Relaxed structures from a DFT study of interstitial Ti in Sb2Te3 (R-3m)

They can include metastable forms and reference structures, such as a clean host or a free molecule. Learned potentials proposed many of the starting structures, and made any amorphous part.

A periodic cell (Sb20Te30Ti, charge +4), relaxed in r2SCAN+rVV10:
51
Lattice="10.7161 -3.7122 0 -4.2864 2.4748 -10.3073 0 14.8487 0" pbc="T T T"
Te 4.289 2.404 -10.292
Te 0.01 2.462 -10.294
Te -0.016 9.894 -10.272
Te -2.117 13.599 -10.276
Te 2.155 13.593 -10.286
Te -4.274 17.303 -10.286
Ti 4.22 7.344 -9.382
Sb 2.135 1.175 -8.313
Sb 6.449 1.151 -8.297
Sb 4.32 4.588 -8.323
Sb -0.026 4.872 -8.281
Sb -2.146 8.624 -8.284
Sb 0.024 12.42 -8.311
Sb 4.305 12.406 -8.312
Sb -2.117 16.091 -8.302
Sb 1.886 8.832 -8.236
Sb 6.664 8.779 -8.211
Te 4.286 7.425 -6.663
Te 4.276 -0.005 -6.599
Te -2.165 3.697 -6.563
Te 2.137 3.685 -6.607
Te 6.422 3.679 -6.59
Te -0.051 7.412 -6.575
Te -2.101 11.119 -6.572
Te 2.137 11.185 -6.564
Te 6.44 11.174 -6.588
Te -0.006 14.861 -6.596
Te 8.564 2.4 -3.76
Te 6.456 -1.306 -3.704
Te 0.037 2.419 -3.701
Te 4.296 2.436 -3.673
Te 2.128 6.168 -3.703
Te 6.393 6.203 -3.719
Te 0.028 9.901 -3.686
Te 4.316 9.883 -3.694
Te 8.615 9.852 -3.676
Te 2.183 13.583 -3.686
Sb 8.532 4.925 -2.235
Sb 8.594 -2.557 -2.034
Sb 2.158 1.234 -1.957
Sb 6.411 1.177 -2.023
Sb 0.01 4.877 -2.03
Sb 4.199 4.939 -2.01
Sb 2.134 8.698 -2.015
Sb 6.386 8.669 -1.985
Sb 0.042 12.405 -1.958
Sb 4.309 12.39 -2.002
Te 6.32 3.646 -0.035
Te 2.139 3.7 -0.017
Te 0.069 7.378 -0.035
Te 8.594 7.449 -0.003

A periodic cell (Sb20Te30Ti, charge +2), relaxed in r2SCAN+rVV10:
51
Lattice="10.7161 -3.7122 0 -4.2864 2.4748 -10.3073 0 14.8487 0" pbc="T T T"
Te 2.172 6.24 -10.285
Te 2.136 13.638 -10.261
Te 0.012 9.913 -10.233
Te 4.342 9.885 -10.246
Sb 6.419 1.178 -8.367
Sb 4.304 4.856 -8.351
Sb -2.175 8.544 -8.383
Sb 4.23 12.433 -8.373
Sb -2.116 16.133 -8.378
Sb 2.121 1.286 -8.321
Sb 0.015 4.992 -8.349
Sb 6.463 8.571 -8.32
Sb 2.114 8.724 -8.313
Sb 0.049 12.469 -8.267
Te 4.234 0.059 -6.661
Te -2.134 3.735 -6.679
Te 6.416 3.656 -6.666
Te 2.156 3.762 -6.644
Te -0.037 7.452 -6.634
Te -2.158 11.116 -6.562
Te 2.115 11.188 -6.608
Te -0.034 14.93 -6.586
Te 4.269 7.424 -6.499
Te 6.367 11.577 -6.414
Ti 6.404 9.035 -5.589
Te -0.003 2.366 -3.795
Te 4.299 2.522 -3.655
Te 8.569 2.505 -3.678
Te 2.162 6.152 -3.687
Te 6.444 6.221 -3.651
Te 8.504 9.823 -3.735
Te 0.061 9.852 -3.687
Te 4.443 9.851 -3.653
Te 2.188 13.548 -3.707
Te 6.447 -1.103 -3.647
Sb 8.548 -2.427 -2.089
Sb 2.097 1.209 -2.102
Sb -0.03 4.973 -2.005
Sb 8.593 4.975 -2.002
Sb 2.092 8.57 -1.979
Sb 4.303 12.432 -1.971
Sb 6.422 1.337 -1.929
Sb 4.261 4.975 -1.921
Sb 0.092 12.278 -1.909
Sb 6.479 8.633 -1.815
Te 0.034 7.321 -0.136
Te 4.269 0.032 -0.012
Te 8.566 0.019 -0.002
Te 2.13 3.72 -0.002
Te 2.147 11.146 -0.033
Te 10.699 11.132 -0.038

A periodic cell (Sb20Te30Ti, charge +2, atomic moments summing to 1.5 μB), relaxed in r2SCAN+rVV10:
51
Lattice="10.7161 -3.7122 0 -4.2864 2.4748 -10.3073 0 14.8487 0" pbc="T T T"
Te 2.171 6.234 -10.293
Te 0.006 9.915 -10.261
Te 2.136 13.642 -10.28
Te 4.32 9.906 -10.249
Sb 6.425 1.18 -8.36
Sb 0.024 4.995 -8.355
Sb 6.452 8.661 -8.419
Sb -2.107 16.121 -8.373
Sb 2.157 1.257 -8.309
Sb 4.3 4.867 -8.338
Sb -2.154 8.592 -8.348
Sb 2.104 8.729 -8.333
Sb 4.243 12.395 -8.339
Sb 0.058 12.465 -8.336
Te -2.144 3.735 -6.673
Te 6.425 3.68 -6.661
Te 4.254 0.05 -6.631
Te 2.14 3.748 -6.644
Te -0.024 7.441 -6.64
Te 4.208 7.41 -6.582
Te -2.064 11.084 -6.604
Te 2.112 11.199 -6.612
Te 6.391 11.303 -6.567
Te -0.029 14.918 -6.621
Ti 6.43 8.707 -5.415
Te 6.419 -1.147 -3.672
Te -0.019 2.478 -3.705
Te 4.274 2.515 -3.663
Te 8.576 2.511 -3.678
Te 2.146 6.167 -3.669
Te 6.467 6.246 -3.67
Te 0.087 9.86 -3.668
Te 8.541 9.856 -3.711
Te 2.165 13.595 -3.689
Te 4.36 9.876 -3.631
Sb 8.533 -2.388 -2.026
Sb 2.11 1.24 -1.994
Sb 6.414 1.342 -1.96
Sb -0.033 4.961 -2.019
Sb 8.64 4.98 -1.982
Sb 0.078 12.33 -1.963
Sb 4.306 12.474 -1.974
Sb 4.237 4.965 -1.94
Sb 2.129 8.594 -1.929
Sb 6.441 8.68 -1.859
Te 4.271 0.023 -0.028
Te 8.562 0.014 -0.021
Te 2.135 3.73 -0.032
Te 0.002 7.432 -0.031
Te 10.684 11.14 -0.039
Te 2.142 11.152 -0.028

A periodic cell (Sb20Te30Ti), relaxed in r2SCAN+rVV10:
51
Lattice="10.7161 -3.7122 0 -4.2864 2.4748 -10.3073 0 14.8487 0" pbc="T T T"
Te -0.029 2.465 -10.297
Te 2.187 6.209 -10.271
Te 0.052 9.913 -10.253
Te 4.295 9.892 -10.294
Te 2.115 13.568 -10.306
Sb 2.144 1.177 -8.37
Sb 6.438 1.153 -8.376
Sb -2.115 8.655 -8.388
Sb -0.038 12.439 -8.373
Sb -2.143 16.085 -8.365
Sb 4.333 4.844 -8.285
Sb 0.054 4.96 -8.339
Sb 2.068 8.741 -8.344
Sb 4.222 12.325 -8.348
Sb 6.36 8.615 -8.099
Te 4.254 0.001 -6.674
Te 6.452 3.631 -6.666
Te -2.131 3.689 -6.678
Te 2.154 3.732 -6.634
Te -0.022 7.454 -6.647
Te 2.081 11.182 -6.645
Te -0.029 14.889 -6.636
Te 4.249 7.391 -6.465
Te 6.345 11.302 -6.454
Te -2.002 11.053 -6.445
Ti 6.445 8.665 -5.208
Te 6.516 6.046 -3.871
Te 8.595 9.939 -3.859
Te 4.201 9.95 -3.781
Te -0.018 2.446 -3.689
Te 2.172 6.15 -3.677
Te 0.082 9.842 -3.657
Te 2.163 13.579 -3.669
Te 6.405 -1.14 -3.645
Te 4.273 2.5 -3.64
Te 8.595 2.475 -3.647
Sb 6.511 8.691 -2.202
Sb 8.515 -2.368 -2.028
Sb 2.086 1.236 -1.974
Sb -0.003 5.006 -1.953
Sb 4.281 4.951 -1.953
Sb 8.644 4.989 -1.971
Sb 0.086 12.295 -1.975
Sb 6.415 1.327 -1.934
Sb 2.172 8.582 -1.902
Sb 4.262 12.389 -1.904
Te 2.094 11.121 -0.055
Te 8.573 0.002 -0.003
Te 2.168 3.727 -0.022
Te 0.018 7.452 -0.021
Te 10.672 11.117 -0.043

A periodic cell (Sb20Te30Ti, atomic moments summing to 1.4 μB), relaxed in r2SCAN+rVV10:
51
Lattice="10.7161 -3.7122 0 -4.2864 2.4748 -10.3073 0 14.8487 0" pbc="T T T"
Te -0.018 2.46 -10.288
Te 2.164 6.202 -10.299
Te 0.037 9.911 -10.286
Te 4.299 9.894 -10.293
Te 2.141 13.602 -10.286
Sb 2.154 1.208 -8.368
Sb -2.123 8.615 -8.389
Sb 2.1 8.701 -8.386
Sb 0.026 12.435 -8.364
Sb -2.13 16.093 -8.356
Sb 6.434 1.192 -8.338
Sb 4.313 4.868 -8.31
Sb 0.04 4.953 -8.313
Sb 4.257 12.356 -8.333
Sb 6.386 8.605 -8.136
Te -0.03 7.449 -6.653
Te 2.094 11.167 -6.657
Te 4.273 0.018 -6.649
Te -2.14 3.718 -6.649
Te 6.422 3.677 -6.635
Te 2.149 3.764 -6.617
Te -2.036 11.073 -6.57
Te -0.005 14.889 -6.633
Te 4.177 7.376 -6.485
Te 6.373 11.307 -6.456
Ti 6.434 8.675 -5.219
Te 6.477 6.072 -3.833
Te 8.652 9.927 -3.82
Te 6.443 -1.185 -3.683
Te -0.011 2.411 -3.712
Te 4.283 2.477 -3.664
Te 8.581 2.463 -3.663
Te 2.145 6.145 -3.677
Te 4.232 9.935 -3.706
Te 2.174 13.577 -3.664
Te 0.065 9.864 -3.648
Sb 6.492 8.693 -2.148
Sb 8.539 -2.391 -2.01
Sb 2.095 1.234 -2.008
Sb 6.414 1.283 -1.971
Sb 8.609 4.967 -1.982
Sb 4.258 4.946 -1.95
Sb -0.018 4.98 -1.948
Sb 2.123 8.588 -1.929
Sb 0.061 12.325 -1.925
Sb 4.272 12.416 -1.913
Te 8.573 0.001 -0.005
Te 2.157 3.725 -0.031
Te 0.002 7.422 -0.042
Te 2.11 11.125 -0.023
Te 10.697 11.126 -0.013

A periodic cell (Sb20Te30Ti, charge +1, atomic moments summing to 0.8 μB), relaxed in r2SCAN+rVV10:
51
Lattice="10.7161 -3.7122 0 -4.2864 2.4748 -10.3073 0 14.8487 0" pbc="T T T"
Te 2.175 6.251 -10.277
Te 0.007 9.921 -10.258
Te 2.129 13.635 -10.284
Te 4.341 9.891 -10.236
Sb 6.425 1.191 -8.375
Sb 0.018 4.984 -8.362
Sb -2.15 8.563 -8.376
Sb -2.143 16.123 -8.364
Sb 2.127 1.267 -8.334
Sb 4.303 4.859 -8.343
Sb 6.454 8.546 -8.293
Sb 2.11 8.731 -8.305
Sb 4.266 12.402 -8.339
Sb 0.058 12.464 -8.307
Te 4.238 0.066 -6.667
Te -2.137 3.741 -6.688
Te 6.423 3.684 -6.661
Te 2.145 3.761 -6.645
Te -0.041 7.452 -6.631
Te -2.097 11.076 -6.565
Te 2.117 11.199 -6.604
Te -0.037 14.918 -6.601
Te 4.245 7.439 -6.522
Te 6.36 11.555 -6.401
Ti 6.449 8.949 -5.548
Te -0.007 2.366 -3.793
Te 6.425 -1.091 -3.651
Te 4.284 2.511 -3.657
Te 8.56 2.503 -3.677
Te 2.167 6.15 -3.705
Te 6.462 6.22 -3.686
Te 0.073 9.861 -3.672
Te 8.5 9.865 -3.732
Te 2.178 13.555 -3.688
Te 4.398 9.864 -3.644
Sb 8.537 -2.398 -2.087
Sb 2.092 1.228 -2.054
Sb -0.027 4.985 -2.016
Sb 8.606 4.98 -1.997
Sb 6.405 1.333 -1.926
Sb 4.265 4.973 -1.947
Sb 2.117 8.565 -1.942
Sb 0.11 12.288 -1.924
Sb 4.303 12.412 -1.943
Sb 6.485 8.654 -1.844
Te 0.021 7.322 -0.135
Te 4.251 0.029 -0.012
Te 8.561 0.027 0
Te 2.134 3.714 -0.03
Te 2.131 11.137 -0.045
Te 10.685 11.138 -0.035

A periodic cell (Sb20Te30Ti, charge +1, atomic moments summing to 2 μB), relaxed in r2SCAN+rVV10:
51
Lattice="10.7161 -3.7122 0 -4.2864 2.4748 -10.3073 0 14.8487 0" pbc="T T T"
Te 0.01 9.918 -10.27
Te 2.138 13.655 -10.264
Te 4.331 9.903 -10.245
Sb 4.294 4.889 -8.358
Sb 0.017 4.973 -8.366
Sb 2.115 8.705 -8.356
Sb 6.453 8.654 -8.374
Sb 6.423 1.207 -8.342
Sb 2.147 1.257 -8.31
Sb -2.148 8.602 -8.344
Sb 4.246 12.397 -8.33
Sb 0.053 12.451 -8.33
Sb -2.123 16.125 -8.349
Te -2.144 3.767 -6.652
Te -0.026 7.44 -6.661
Te 4.255 0.062 -6.622
Te 6.411 3.719 -6.648
Te 2.128 3.78 -6.636
Te 4.203 7.386 -6.594
Te -2.048 11.098 -6.606
Te 2.121 11.176 -6.619
Te -0.024 14.913 -6.614
Te 6.401 11.312 -6.544
Ti 6.437 8.707 -5.382
Te 6.444 -1.17 -3.709
Te -0.019 2.441 -3.724
Te 4.269 2.501 -3.689
Te 8.564 2.502 -3.692
Te 2.132 6.186 -3.673
Te 6.454 6.259 -3.671
Te 0.084 9.872 -3.656
Te 8.568 9.863 -3.723
Te 2.171 13.587 -3.686
Te 4.368 9.861 -3.631
Sb 8.535 -2.398 -2.015
Sb 2.109 1.252 -1.987
Sb 6.4 1.316 -1.984
Sb -0.046 4.95 -2.021
Sb 4.222 4.967 -1.961
Sb 8.631 4.974 -1.98
Sb 4.312 12.466 -1.989
Sb 2.131 8.599 -1.912
Sb 6.46 8.686 -1.866
Sb 0.081 12.334 -1.949
Te 4.271 0.012 -0.028
Te 8.562 0.011 -0.033
Te 2.13 3.733 -0.041
Te 6.451 3.76 -0.007
Te -0.001 7.428 -0.047
Te 10.689 11.145 -0.023
Te 2.147 11.153 -0.007

A periodic cell (Sb20Te30Ti, charge +3, atomic moments summing to 0.8 μB), relaxed in r2SCAN+rVV10:
51
Lattice="10.7161 -3.7122 0 -4.2864 2.4748 -10.3073 0 14.8487 0" pbc="T T T"
Te -2.159 6.2 -10.303
Te 2.175 6.227 -10.293
Te 4.329 9.891 -10.255
Te 2.125 13.647 -10.251
Te 0.004 9.902 -10.224
Sb 6.47 8.597 -8.478
Sb 6.419 1.175 -8.355
Sb -2.177 8.541 -8.358
Sb 4.198 12.452 -8.395
Sb -2.085 16.145 -8.411
Sb 2.136 1.289 -8.301
Sb 4.298 4.839 -8.347
Sb 0.014 5.004 -8.336
Sb 2.097 8.732 -8.315
Sb 0.04 12.475 -8.25
Te 6.412 3.647 -6.657
Te -2.132 3.727 -6.674
Te 4.235 0.042 -6.641
Te 2.147 3.758 -6.632
Te -0.019 7.446 -6.623
Te 4.303 7.418 -6.577
Te -2.153 11.114 -6.593
Te 2.114 11.193 -6.603
Te -0.037 14.936 -6.599
Te 6.397 11.431 -6.536
Ti 6.431 8.959 -5.516
Te 6.441 -1.14 -3.665
Te -0.019 2.442 -3.729
Te 4.289 2.518 -3.657
Te 8.581 2.507 -3.685
Te 2.15 6.155 -3.672
Te 8.524 9.814 -3.699
Te 0.07 9.858 -3.674
Te 2.174 13.586 -3.708
Te 6.442 6.235 -3.631
Te 4.427 9.847 -3.642
Sb 2.121 1.223 -2.055
Sb 8.533 -2.433 -2.048
Sb 6.433 1.357 -1.95
Sb -0.035 4.941 -2.03
Sb 8.594 4.984 -1.993
Sb 2.083 8.564 -1.971
Sb 4.312 12.475 -2.024
Sb 4.252 4.974 -1.908
Sb 0.095 12.301 -1.91
Sb 6.441 8.641 -1.809
Te 0.021 7.379 -0.053
Te 4.286 0.033 -0.026
Te 8.563 0.003 -0.011
Te 10.691 11.134 -0.038
Te 2.162 11.151 -0.024

A periodic cell (Sb20Te30Ti, charge +4), relaxed in r2SCAN+rVV10:
51
Lattice="10.7161 -3.7122 0 -4.2864 2.4748 -10.3073 0 14.8487 0" pbc="T T T"
Te -2.143 6.186 -10.251
Te -4.248 9.881 -10.261
Te 0.02 9.886 -10.265
Te 4.318 9.887 -10.264
Te -2.116 13.599 -10.276
Te 2.161 13.575 -10.248
Ti 2.109 3.693 -9.205
Sb 6.417 1.191 -8.3
Sb 4.573 5.062 -8.253
Sb -2.095 8.717 -8.285
Sb 2.189 8.672 -8.309
Sb 6.48 8.675 -8.267
Sb 0.023 12.311 -8.306
Sb 4.318 12.288 -8.269
Sb -2.141 16.024 -8.279
Sb 2.186 0.901 -8.246
Sb -0.268 5.13 -8.218
Te 4.297 -0.031 -6.552
Te -2.2 3.717 -6.568
Te 2.137 3.741 -6.554
Te 6.471 3.696 -6.579
Te 4.321 7.421 -6.603
Te -2.127 11.149 -6.575
Te 2.157 11.12 -6.581
Te -0.005 14.824 -6.574
Te 0.003 7.479 -6.547
Te 6.428 11.125 -6.543
Te 6.437 -1.327 -3.762
Te 0 2.429 -3.705
Te 4.261 2.487 -3.723
Te 8.607 2.491 -3.692
Te 2.171 6.19 -3.675
Te 8.621 9.837 -3.674
Te 0.057 9.875 -3.67
Te 4.337 9.861 -3.663
Te 6.482 6.169 -3.648
Te 2.174 13.576 -3.645
Sb 6.404 1.204 -2.219
Sb 8.595 -2.54 -2.025
Sb 2.08 1.224 -1.987
Sb -0.025 4.965 -2.017
Sb 4.256 4.95 -1.999
Sb 8.619 4.981 -1.951
Sb 6.468 8.609 -1.974
Sb 2.203 8.69 -1.996
Sb 4.293 12.342 -1.975
Sb 0.038 12.364 -1.939
Te 4.229 -0.031 0.001
Te 8.62 -0.044 -0.032
Te 6.453 3.734 -0.002
Te 0.01 14.836 -0.004

A periodic cell (Sb20Te30Ti, charge +4), relaxed in r2SCAN+rVV10:
51
Lattice="10.7161 -3.7122 0 -4.2864 2.4748 -10.3073 0 14.8487 0" pbc="T T T"
Te 4.286 2.485 -10.3
Te -2.154 6.176 -10.3
Te 2.172 6.228 -10.268
Te -0.039 9.911 -10.219
Te 2.128 13.67 -10.21
Sb 6.434 8.666 -8.6
Sb 6.419 1.106 -8.363
Sb 2.058 8.745 -8.371
Sb -2.073 16.085 -8.416
Sb 2.179 1.286 -8.253
Sb 4.325 4.87 -8.302
Sb 0.03 4.981 -8.3
Sb -2.189 8.505 -8.3
Sb 4.208 12.378 -8.332
Sb 0.076 12.514 -8.294
Te 6.407 3.593 -6.659
Te -2.144 3.669 -6.675
Te 6.425 11.029 -6.713
Te -2.26 11.171 -6.663
Te 4.277 0.004 -6.612
Te 2.17 3.767 -6.596
Te -0.028 7.455 -6.608
Te 4.341 7.493 -6.625
Te 2.089 11.202 -6.599
Te -0.02 14.924 -6.6
Ti 6.458 8.592 -5.162
Te 6.451 -1.121 -3.65
Te -0.02 2.423 -3.707
Te 8.586 2.468 -3.694
Te 2.171 6.105 -3.72
Te 0.057 9.84 -3.717
Te 8.479 9.868 -3.666
Te 2.168 13.578 -3.715
Te 4.284 2.522 -3.628
Te 6.443 6.267 -3.606
Te 4.406 9.866 -3.647
Sb -0.023 4.909 -2.057
Sb 8.547 -2.369 -1.978
Sb 2.118 1.189 -2.006
Sb 8.679 4.919 -1.962
Sb 2.093 8.53 -2.041
Sb 0.084 12.303 -1.978
Sb 4.334 12.514 -2.011
Sb 6.434 1.356 -1.947
Sb 4.214 4.936 -1.877
Sb 6.398 8.694 -1.733
Te 0.02 7.367 -0.108
Te 2.165 11.134 -0.096
Te 4.296 0.002 -0.002
Te 8.567 7.432 -0.002
Te 10.688 11.098 -0.045

A periodic cell (Sb20Te30Ti, charge +3, atomic moments summing to 0.8 μB), relaxed in r2SCAN+rVV10:
51
Lattice="10.7161 -3.7122 0 -4.2864 2.4748 -10.3073 0 14.8487 0" pbc="T T T"
Te 4.255 2.43 -10.305
Te -0.017 2.481 -10.257
Te -2.133 6.168 -10.281
Te 2.15 6.171 -10.289
Te 6.431 6.168 -10.262
Te 0.024 9.904 -10.255
Te -2.171 13.591 -10.289
Sb 6.472 1.221 -8.388
Sb 4.287 12.37 -8.445
Sb 2.107 1.217 -8.296
Sb 4.303 4.835 -8.349
Sb 0.039 4.937 -8.283
Sb 6.417 8.516 -8.263
Sb -2.1 8.637 -8.28
Sb 2.184 8.581 -8.327
Sb -0.044 12.394 -8.285
Sb -2.095 16.159 -8.281
Te 4.261 -0.049 -6.637
Te 2.14 3.687 -6.614
Te 6.438 3.662 -6.645
Te -2.143 3.752 -6.629
Te 4.27 7.334 -6.629
Te 0.027 7.425 -6.602
Te -2.163 11.139 -6.573
Te 2.183 11.192 -6.606
Te 6.279 11.192 -6.638
Te -0.083 14.897 -6.591
Ti 4.319 12.274 -4.697
Te 6.498 -1.202 -3.772
Te 2.075 13.654 -3.754
Te 8.577 2.436 -3.658
Te 0.022 2.453 -3.662
Te 4.303 2.528 -3.652
Te 6.473 6.139 -3.654
Te 4.308 9.724 -3.719
Te 0.036 9.813 -3.693
Te 8.594 9.846 -3.686
Te 2.143 6.171 -3.632
Sb 2.185 1.299 -1.984
Sb 6.417 1.301 -1.997
Sb 0.003 4.89 -1.957
Sb 8.582 4.894 -1.986
Sb -0.019 12.262 -2.018
Sb 8.65 -2.567 -1.94
Sb 4.298 5.007 -1.939
Sb 2.093 8.62 -1.909
Sb 6.531 8.594 -1.923
Sb 4.242 12.353 -1.739
Te 6.386 11.139 -0.053
Te -0.004 14.837 -0.076
Te 8.589 7.397 -0.035

A periodic cell (Sb20Te30Ti, charge +3, atomic moments summing to 0.7 μB), relaxed in r2SCAN+rVV10:
51
Lattice="10.7161 -3.7122 0 -4.2864 2.4748 -10.3073 0 14.8487 0" pbc="T T T"
Te 6.423 -1.225 -10.293
Te -0.007 2.495 -10.278
Te 4.3 2.517 -10.3
Te -2.16 6.203 -10.263
Te 4.261 9.918 -10.263
Ti -2.237 11.1 -9.102
Sb 6.411 1.209 -8.342
Sb 2.161 1.286 -8.311
Sb -0.001 4.886 -8.304
Sb 4.265 4.945 -8.333
Sb 2.076 8.684 -8.306
Sb 0.196 12.547 -8.265
Sb 4.268 12.455 -8.296
Sb -2.134 16.119 -8.327
Sb -2.162 8.353 -8.235
Sb 6.119 8.844 -8.222
Te 4.27 0.046 -6.605
Te -2.171 3.724 -6.615
Te 2.122 3.737 -6.59
Te 6.371 3.705 -6.593
Te -0.034 7.431 -6.568
Te 4.183 7.463 -6.57
Te 2.141 11.172 -6.58
Te 6.394 11.209 -6.583
Te -0.002 14.921 -6.592
Te -2.136 11.246 -6.473
Te 2.144 6.152 -3.8
Te 6.438 -1.235 -3.668
Te 0.02 2.447 -3.705
Te 4.3 2.466 -3.678
Te 8.562 2.465 -3.681
Te 6.399 6.18 -3.728
Te -0.034 9.937 -3.749
Te 8.562 9.937 -3.669
Te 4.293 9.953 -3.717
Te 2.156 13.622 -3.654
Sb 2.091 8.656 -2.229
Sb 8.575 -2.435 -1.983
Sb 2.117 1.228 -1.999
Sb 6.415 1.273 -1.963
Sb -0.019 4.95 -2.041
Sb 4.284 4.951 -2.042
Sb 8.51 4.955 -2.02
Sb 6.38 8.72 -2.047
Sb -0.043 12.389 -1.978
Sb 4.294 12.422 -1.952
Te 10.631 3.699 -0.076
Te 6.405 3.748 -0.025
Te 4.297 7.434 -0.024
Te 2.123 11.169 -0.012
Te 6.465 11.166 -0.017

A periodic cell (Sb20Te30Ti, charge +2, atomic moments summing to 1.4 μB), relaxed in r2SCAN+rVV10:
51
Lattice="10.7161 -3.7122 0 -4.2864 2.4748 -10.3073 0 14.8487 0" pbc="T T T"
Ti -2.116 11.035 -9.061
Sb 2.19 1.231 -8.376
Sb 6.443 1.157 -8.36
Sb 0.036 4.837 -8.366
Sb 4.296 4.906 -8.38
Sb -2.123 16.059 -8.373
Sb 2.121 8.627 -8.34
Sb 6.183 8.782 -8.303
Sb 4.319 12.392 -8.342
Sb 0.243 12.491 -8.27
Sb -2.114 8.305 -8.247
Te -2.143 3.677 -6.663
Te 2.151 3.688 -6.652
Te 4.287 -0.003 -6.645
Te 6.402 3.677 -6.618
Te 0.017 7.381 -6.592
Te 4.225 7.406 -6.62
Te 2.18 11.129 -6.611
Te 6.412 11.173 -6.616
Te 0.015 14.886 -6.632
Te -2.164 11.215 -6.45
Te 0.029 2.416 -3.754
Te 2.157 6.115 -3.814
Te -0.015 9.88 -3.765
Te 4.29 9.901 -3.791
Te 6.462 -1.277 -3.702
Te 4.329 2.389 -3.733
Te 8.599 2.424 -3.702
Te 6.429 6.132 -3.75
Te 8.587 9.886 -3.706
Te 2.163 13.585 -3.694
Sb 2.133 8.626 -2.229
Sb 2.141 1.194 -2.054
Sb 4.301 4.905 -2.083
Sb 6.424 8.647 -2.057
Sb 8.588 -2.483 -2.033
Sb 6.45 1.214 -1.993
Sb 0.012 4.906 -2.044
Sb 8.553 4.923 -2.031
Sb -0.024 12.342 -2.005
Sb 4.308 12.336 -2.015
Te 10.679 3.677 -0.083
Te 4.326 7.357 -0.099
Te 8.514 7.433 -0.054
Te 2.134 11.119 -0.051
Te 6.461 11.119 -0.055
Te 4.297 -0.03 -0.016
Te 8.603 -0.009 -0.033
Te 2.159 3.677 0
Te 6.427 3.704 -0.043
Te 0.014 14.822 -0.016

A periodic cell (Sb20Te30Ti, charge +1, atomic moments summing to 0.8 μB), relaxed in r2SCAN+rVV10:
51
Lattice="10.7161 -3.7122 0 -4.2864 2.4748 -10.3073 0 14.8487 0" pbc="T T T"
Te 4.32 2.462 -10.289
Te 2.167 6.17 -10.279
Sb -2.224 8.673 -8.46
Sb 4.177 4.996 -8.372
Sb 6.331 8.641 -8.366
Sb 2.096 8.704 -8.373
Sb 0.033 12.34 -8.394
Sb 4.295 12.308 -8.395
Sb -2.131 15.988 -8.371
Sb 6.495 1.145 -8.296
Sb 2.197 1.201 -8.343
Sb 0.01 4.936 -8.344
Te 4.307 -0.03 -6.658
Te -2.127 3.612 -6.658
Te 4.164 7.479 -6.668
Te 6.402 11.104 -6.668
Te 2.119 11.16 -6.666
Te 0.008 14.793 -6.681
Te 2.139 3.709 -6.641
Te 6.481 3.744 -6.595
Te -0.025 7.429 -6.599
Te -2.196 11.104 -6.622
Ti 8.475 4.927 -4.872
Te 6.174 6.287 -4.013
Te 8.662 2.296 -3.762
Te 0.097 9.879 -3.783
Te 0.032 2.426 -3.67
Te 4.331 2.397 -3.711
Te 2.176 6.108 -3.712
Te 4.29 9.896 -3.69
Te 8.562 9.92 -3.682
Te 2.135 13.602 -3.664
Te 6.424 -1.247 -3.649
Sb 4.295 4.886 -2.075
Sb 8.668 4.906 -2.119
Sb 6.409 8.655 -2.066
Sb 8.565 -2.432 -1.961
Sb 2.15 1.226 -1.98
Sb 0.086 4.905 -1.951
Sb 2.209 8.576 -1.966
Sb -0.047 12.422 -1.994
Sb 4.251 12.359 -1.967
Sb 6.398 1.202 -1.926
Te 4.27 7.396 -0.089
Te 4.303 -0.009 -0.005
Te 2.182 3.702 -0.018
Te 0.019 7.384 -0.033
Te 8.55 7.379 -0.013
Te 2.1 11.094 -0.045
Te 6.417 11.086 -0.015
Te 0.008 14.826 -0.021

A periodic cell (Sb20Te30Ti, charge +1, atomic moments summing to 0.8 μB), relaxed in r2SCAN+rVV10:
51
Lattice="10.7161 -3.7122 0 -4.2864 2.4748 -10.3073 0 14.8487 0" pbc="T T T"
Te 0.011 2.533 -10.273
Te -2.13 6.239 -10.257
Te -0.028 9.91 -10.301
Te -2.184 13.64 -10.288
Te 2.12 13.655 -10.3
Sb 6.429 1.212 -8.358
Sb -0.077 5.029 -8.351
Sb 6.436 8.703 -8.38
Sb 4.267 12.339 -8.351
Sb -0.028 12.382 -8.355
Sb 2.164 1.187 -8.313
Sb 2.08 8.687 -8.325
Sb -2.135 8.756 -8.323
Sb -2.124 16.115 -8.329
Sb 4.218 4.956 -8.059
Te 2.087 11.189 -6.65
Te 6.418 11.157 -6.67
Te 4.277 -0.017 -6.647
Te -2.187 3.755 -6.633
Te -0.079 7.512 -6.629
Te -2.188 11.224 -6.62
Te -0.005 14.887 -6.645
Te 2.003 3.71 -6.473
Te 6.528 3.663 -6.514
Te 4.198 7.678 -6.439
Ti 4.255 5.037 -5.253
Te 4.334 2.452 -3.751
Te 6.445 6.211 -3.762
Te 6.433 -1.199 -3.654
Te -0.001 2.463 -3.664
Te 8.633 2.452 -3.651
Te 2.051 6.266 -3.743
Te 0.005 9.907 -3.673
Te 8.542 9.927 -3.678
Te 4.265 10.026 -3.654
Te 2.122 13.673 -3.64
Sb 4.369 4.966 -2.027
Sb 6.368 8.792 -2.028
Sb -0.069 12.395 -2.008
Sb 8.538 -2.38 -1.924
Sb 2.096 1.282 -1.925
Sb 6.489 1.28 -1.947
Sb -0.008 4.912 -1.948
Sb 8.652 4.909 -1.925
Sb 2.112 8.7 -1.923
Sb 4.261 12.482 -1.95
Te 10.706 -3.663 -0.011
Te 8.57 0.061 -0.014
Te 10.677 3.74 -0.044
Te 6.409 3.754 -0.001
Te 8.527 7.449 -0.02
